CsMg4SbAs2 (P4/mmm)

CsMg4SbAs2 was modelled from CsMg4SbBi2 (P4/mmm) by replacing Bi by As.

Method
VASP relaxed the cell in HSE06, with PBE PAW potentials (Mg, As, Sb_GW, Cs_sv), a 450 eV cutoff, Gaussian smearing of 0.02 eV, 25% exact exchange screened at 0.2 1/Å, and energies, forces and stresses corrected to twice the k-points along each axis by r2SCAN's change. A copy was also relaxed with r2SCAN (VASP) and the machine-learned potential MACE-MPA-0+D3(BJ).

Computing times, on virtual CPUs of a shared Intel Xeon server
Method | k-points | One run
HSE06 (VASP) | 3×3×2 | not given
r2SCAN (VASP) | 6×6×3 | not given
r2SCAN+D3(BJ) (GPAW) | 6×6×3 | 6.1 min on 2 CPUs
mBEEF (VASP) | 6×6×3 | not given
CAM-B3LYP (VASP) | 4×4×2 | not given
MACE-MPA-0+D3(BJ) | n/a | under 1 s on 1 CPU
One run is the wall time to compute the 8-atom cell from scratch, at fixed geometry with those k-points, plus any analysis of its bands, orbitals and charges, which differs between methods. Semilocal runs correct the energies, forces and stresses of HSE06 (VASP) and CAM-B3LYP (VASP) for a coarse k-mesh, and a single run's time leaves them out.

Spin-orbit coupling is left out of the properties listed below, though the crystal holds Sb. The HSE06 k-mesh is coarse, which can put its gap about 0.1 eV off.

Structure
The crystal is tetragonal (P4/mmm). Its primitive cell in POSCAR format:
CsMg4SbAs2
1.0
4.5588 0 0
0 4.5588 0
0 0 11.1514
Mg Sb Cs As
4 1 1 2
Direct
0 0.5 0.3341
0 0.5 0.6659
0.5 0 0.3341
0.5 0 0.6659
0 0 0.5
0 0 0
0.5 0.5 0.2159
0.5 0.5 0.7841

Properties
Band gap (eV): HSE06 gives 1.57, r2SCAN gives 1.36
Formation energy (eV/atom): HSE06 gives −0.699, r2SCAN gives −0.746, MACE-MPA-0+D3(BJ) gives −0.552
Volume per atom (Å³): HSE06 gives 28.97, r2SCAN gives 28.90, MACE-MPA-0+D3(BJ) gives 27.76
Bulk modulus (GPa): HSE06 gives 26, r2SCAN gives 27, MACE-MPA-0+D3(BJ) gives 27
Harmonic-mean hole mass (m_e): r2SCAN gives 1.26

CAM-B3LYP typically makes a semiconductor's gap 2.5 eV too wide. The hybrid CAM-B3LYP in the program VASP disagrees on the band gap, giving 4.20 eV. Local-orbital LDA in the program SIESTA disagrees on the harmonic-mean hole mass, giving 0.39 m_e.

Stability
At 0 K, PBEsol in the program VASP finds no imaginary vibration at the zone centre.